Relaxed structures: LiBa3Nb2O9

One point defect at a time was put into LiBa3Nb2O9: O vacancy (next to 1 Li and 1 Nb); Li-on-Nb antisite; He interstitial. The perfect cell has 30 atoms. Its lattice was held, and the atoms relaxed.

LiBa3Nb2O9 (P-3m1), relaxed in r2SCAN:
{"group": "P-3m1", "cell": {"a": 5.817, "c": 7.183}, "sites": [["Ba", "1b", 0, 0, 0.5], ["Ba", "2d", "1/3", "2/3", 0.1598], ["Li", "1a", 0, 0, 0], ["Nb", "2d", "1/3", "2/3", 0.678], ["O", "3f", 0, 0.5, 0.5], ["O", "6i", 0.1739, 0.3478, 0.8198]]}

LiBa3Nb2O9 (P-3m1), relaxed in PBEsol:
{"group": "P-3m1", "cell": {"a": 5.767, "c": 7.127}, "sites": [["Ba", "1b", 0, 0, 0.5], ["Ba", "2d", "1/3", "2/3", 0.8407], ["Li", "1a", 0, 0, 0], ["Nb", "2d", "1/3", "2/3", 0.3222], ["O", "3f", 0, 0.5, 0.5], ["O", "6i", 0.1727, 0.3453, 0.1789]]}

LiBa3Nb2O9 (P-3m1), relaxed in r2SCAN+D3(BJ)-ATM:
{"group": "P-3m1", "cell": {"a": 5.799, "c": 7.161}, "sites": [["Ba", "1b", 0, 0, 0.5], ["Ba", "2d", "1/3", "2/3", 0.8403], ["Li", "1a", 0, 0, 0], ["Nb", "2d", "1/3", "2/3", 0.3218], ["O", "3f", 0, 0.5, 0.5], ["O", "6i", 0.1735, 0.347, 0.1796]]}

A neutral O vacancy (next to 1 Li and 1 Nb) in LiBa3Nb2O9 (P-3m1), 30-atom cell, relaxed in r2SCAN:
29
Lattice="5.817 0 0 -2.9085 5.0377 0 0 0 14.366" pbc="T T T"
Ba 0.022 3.345 0.956
O 1.566 0.859 1.324
O 2.948 3.252 1.324
O 4.37 0.836 1.432
Nb 2.946 1.658 2.282
Ba -2.882 5.022 3.421
O 1.389 2.556 3.543
O 2.699 0.058 3.782
O 4.208 2.671 3.782
Nb 0.128 3.285 4.67
O -0.172 1.915 5.926
O 1.164 4.229 5.926
Ba 3.002 1.625 6.103
Li 5.755 0.036 7.624
O 1.6 0.821 8.362
O 2.997 3.241 8.362
Ba 0.073 3.316 8.417
O 4.363 0.84 8.544
Nb 2.935 1.664 9.48
O 1.452 2.52 10.692
O 2.893 0.009 10.771
O 4.347 2.527 10.771
Ba -2.892 5.028 10.817
Nb 0.002 3.358 12.009
O 0.025 1.748 13.054
Ba 2.913 1.677 13.099
O -1.362 4.145 13.086
O 1.407 4.142 13.054
Li -2.864 5.012 14.163

A neutral O vacancy (next to 1 Li and 1 Nb) in LiBa3Nb2O9 (P-3m1), 30-atom cell, relaxed in PBEsol:
29
Lattice="5.7674 0 0 -2.8837 4.9947 0 0 0 14.2545" pbc="T T T"
Ba 0.029 3.313 0.937
O 1.543 0.844 1.312
O 2.924 3.236 1.312
O 4.349 0.819 1.413
Nb 2.927 1.64 2.269
Ba -2.849 4.975 3.382
O 1.382 2.532 3.518
O 2.67 0.066 3.762
O 4.162 2.649 3.762
Nb 0.125 3.258 4.645
O -0.179 1.89 5.903
O 1.157 4.204 5.903
Ba 2.979 1.61 6.055
Li 5.698 0.04 7.511
O 1.591 0.802 8.271
O 2.984 3.216 8.271
Ba 0.067 3.291 8.351
O 4.345 0.821 8.49
Nb 2.906 1.652 9.396
O 1.431 2.504 10.596
O 2.857 0.015 10.693
O 4.299 2.513 10.693
Ba -2.873 4.989 10.734
Nb -0.003 3.332 11.915
O 0.029 1.721 12.958
Ba 2.883 1.665 12.992
O -1.355 4.112 13.007
O 1.408 4.109 12.958
Li -2.841 4.97 14.081

A neutral O vacancy (next to 1 Li and 1 Nb) in LiBa3Nb2O9 (P-3m1), 30-atom cell, relaxed in r2SCAN+D3(BJ)-ATM:
29
Lattice="5.7985 0 0 -2.8993 5.0217 0 0 0 14.3218" pbc="T T T"
Ba 0.023 3.335 0.957
O 1.559 0.852 1.316
O 2.941 3.245 1.316
O 4.362 0.829 1.423
Nb 2.938 1.651 2.274
Ba -2.875 5.008 3.419
O 1.385 2.548 3.529
O 2.692 0.059 3.774
O 4.194 2.661 3.774
Nb 0.13 3.272 4.661
O -0.161 1.896 5.91
O 1.177 4.214 5.91
Ba 2.987 1.623 6.087
Li 5.73 0.04 7.577
O 1.59 0.817 8.33
O 2.987 3.236 8.33
Ba 0.069 3.308 8.391
O 4.349 0.837 8.51
Nb 2.923 1.66 9.449
O 2.883 0.01 10.737
O 1.445 2.513 10.658
O 4.332 2.52 10.737
Ba -2.885 5.013 10.78
Nb 0 3.348 11.976
O 0.023 1.739 13.019
O 1.404 4.132 13.019
Ba 2.903 1.672 13.063
O -1.363 4.135 13.05
Li -2.857 4.997 14.13

A neutral Li-on-Nb antisite in LiBa3Nb2O9 (P-3m1), 30-atom cell, relaxed in r2SCAN:
30
Lattice="5.817 0 0 -2.9085 5.0377 0 0 0 14.366" pbc="T T T"
O 1.525 0.88 1.223
O 4.292 0.88 1.223
O 2.909 3.277 1.223
Ba 0 3.358 1.214
Nb 2.909 1.679 2.448
O 2.908 0.052 3.516
O 1.499 2.493 3.516
O 4.318 2.493 3.516
Ba 0 0 3.733
Li 0 3.358 4.585
O 0 1.661 5.976
Ba 2.909 1.679 5.973
O -1.47 4.207 5.976
O 1.47 4.207 5.976
Li 0 0 7.402
Ba 0 3.358 8.183
O 1.51 0.872 8.505
O 4.307 0.872 8.505
O 2.909 3.294 8.505
Nb 2.909 1.679 9.507
Ba 0 0 10.793
O 2.908 0.004 10.782
O 1.458 2.517 10.782
O 4.359 2.517 10.782
Nb 0 3.358 12.053
O 0 1.748 13.061
O -1.394 4.163 13.061
O 1.394 4.163 13.061
Ba 2.909 1.679 13.254
Li 0 0 14.342

A neutral Li-on-Nb antisite in LiBa3Nb2O9 (P-3m1), 30-atom cell, relaxed in PBEsol:
30
Lattice="5.7674 0 0 -2.8837 4.9947 0 0 0 14.2545" pbc="T T T"
O 1.501 0.867 1.221
O 4.266 0.867 1.221
Ba 0 3.33 1.22
O 2.884 3.261 1.221
Nb 2.884 1.665 2.417
O 2.884 0.046 3.51
O 1.481 2.475 3.51
O 4.286 2.475 3.51
Ba 0 0 3.713
Li 0 3.33 4.585
O 0 1.644 5.923
Ba 2.884 1.665 5.915
O -1.46 4.173 5.923
O 1.46 4.173 5.923
Li 0 0 7.315
Ba 0 3.33 8.098
O 1.488 0.859 8.419
O 4.28 0.859 8.419
O 2.884 3.277 8.419
Nb 2.884 1.665 9.43
Ba 0 0 10.702
O 2.884 0.005 10.694
O 1.446 2.495 10.694
O 4.322 2.495 10.694
Nb 0 3.33 11.96
O 0 1.721 12.969
O -1.394 4.134 12.969
O 1.394 4.134 12.969
Ba 2.884 1.665 13.16
Li 0 0 14.227

A neutral Li-on-Nb antisite in LiBa3Nb2O9 (P-3m1), 30-atom cell, relaxed in r2SCAN+D3(BJ)-ATM:
30
Lattice="5.7985 0 0 -2.8993 5.0217 0 0 0 14.3218" pbc="T T T"
O 1.515 0.875 1.221
O 4.283 0.875 1.221
Ba 0 3.348 1.211
O 2.899 3.272 1.221
Nb 2.899 1.674 2.436
O 2.899 0.049 3.511
O 1.492 2.486 3.511
O 4.306 2.486 3.511
Ba 0 0 3.718
Li 0 3.348 4.579
O 0 1.654 5.955
Ba 2.899 1.674 5.953
O -1.467 4.195 5.955
O 1.467 4.195 5.955
Li 0 0 7.372
Ba 0 3.348 8.157
O 1.502 0.867 8.472
O 4.297 0.867 8.472
O 2.899 3.287 8.472
Nb 2.899 1.674 9.476
O 2.899 0.004 10.748
O 1.453 2.509 10.748
O 4.345 2.509 10.748
Ba 0 0 10.758
Nb 0 3.348 12.018
O 0 1.739 13.026
O -1.394 4.152 13.026
O 1.394 4.152 13.026
Ba 2.899 1.674 13.214
Li 0 0 14.297

A neutral He interstitial in LiBa3Nb2O9 (P-3m1), 30-atom cell, relaxed in r2SCAN (doubtful: the cells may differ in a second way, such as a distortion that only some of them made, so their differences needn't come from the stated change):
31
Lattice="5.817 0 0 -2.9085 5.0377 0 0 0 14.366" pbc="T T T"
Ba 0.014 3.366 0.866
O 1.571 0.907 1.201
O 4.339 0.856 1.203
O 2.911 3.33 1.203
Nb 2.99 1.726 2.127
Ba 0.061 0.035 3.194
O 2.81 0.038 3.53
O 1.438 2.415 3.53
O -1.427 2.535 3.495
Nb 0.201 3.474 4.484
O 1.481 4.213 5.601
He 0.644 0.372 5.821
Ba 2.911 1.681 6.072
O -0.392 2.271 6.061
O -1.138 3.563 6.061
Li 2.789 4.969 7.669
O 1.462 0.844 8.358
O 4.226 0.827 8.417
O 2.829 3.246 8.417
Ba -0.022 3.346 8.48
Nb 2.839 1.639 9.447
O 1.399 2.469 10.713
O 4.306 2.486 10.703
O -0.071 5.015 10.713
Ba 2.849 5.003 10.792
Nb -0.063 3.322 11.967
Ba 2.853 1.647 13.028
O -0.052 1.729 13.013
O -1.437 4.128 13.013
O 1.338 4.131 12.992
Li 2.877 5.02 14.093

A neutral He interstitial in LiBa3Nb2O9 (P-3m1), 30-atom cell, relaxed in PBEsol (doubtful: the cells may differ in a second way, such as a distortion that only some of them made, so their differences needn't come from the stated change):
31
Lattice="5.7674 0 0 -2.8837 4.9947 0 0 0 14.2545" pbc="T T T"
Ba 0.016 3.339 0.857
O 4.314 0.841 1.189
O 1.548 0.894 1.181
O 2.885 3.316 1.189
Nb 2.964 1.711 2.113
Ba 0.063 0.037 3.157
O 2.783 0.049 3.505
O 1.434 2.386 3.505
O -1.412 2.514 3.477
Nb 0.203 3.447 4.459
O 1.49 4.19 5.572
He 0.663 0.383 5.728
Ba 2.892 1.67 6.031
O -0.386 2.251 6.036
O -1.127 3.535 6.036
Li 2.752 4.919 7.557
O 1.438 0.83 8.278
O 4.192 0.81 8.343
O 2.798 3.226 8.343
Ba -0.023 3.316 8.426
Nb 2.808 1.621 9.369
O 1.383 2.444 10.634
O 4.266 2.463 10.62
O -0.076 4.971 10.634
Ba 2.82 4.958 10.706
Nb -0.068 3.291 11.879
Ba 2.825 1.631 12.927
O -0.055 1.701 12.926
O -1.438 4.096 12.926
O 1.334 4.1 12.901
Li 2.854 4.977 14.006

A neutral He interstitial in LiBa3Nb2O9 (P-3m1), 30-atom cell, relaxed in r2SCAN+D3(BJ)-ATM (doubtful: the cells may differ in a second way, such as a distortion that only some of them made, so their differences needn't come from the stated change):
31
Lattice="5.7985 0 0 -2.8993 5.0217 0 0 0 14.3218" pbc="T T T"
Ba 0.014 3.356 0.867
O 1.562 0.902 1.196
O 4.329 0.85 1.195
O 2.901 3.324 1.195
Nb 2.981 1.721 2.118
Ba 0.061 0.035 3.189
O 2.806 0.044 3.523
O 1.441 2.408 3.523
O -1.416 2.53 3.481
Nb 0.202 3.464 4.474
O 1.479 4.202 5.598
He 0.641 0.37 5.802
O -0.395 2.259 6.043
O -1.141 3.55 6.043
Ba 2.894 1.671 6.055
Li 2.776 4.951 7.628
O 1.455 0.84 8.323
O 4.216 0.823 8.387
O 2.82 3.24 8.387
Ba -0.021 3.336 8.451
Nb 2.83 1.634 9.415
O 1.394 2.46 10.68
O 4.291 2.478 10.67
O -0.072 4.999 10.68
Ba 2.84 4.988 10.754
Nb -0.063 3.311 11.933
Ba 2.845 1.642 12.991
O -0.051 1.72 12.978
O -1.435 4.118 12.978
O 1.338 4.12 12.955
Li 2.869 5.004 14.055
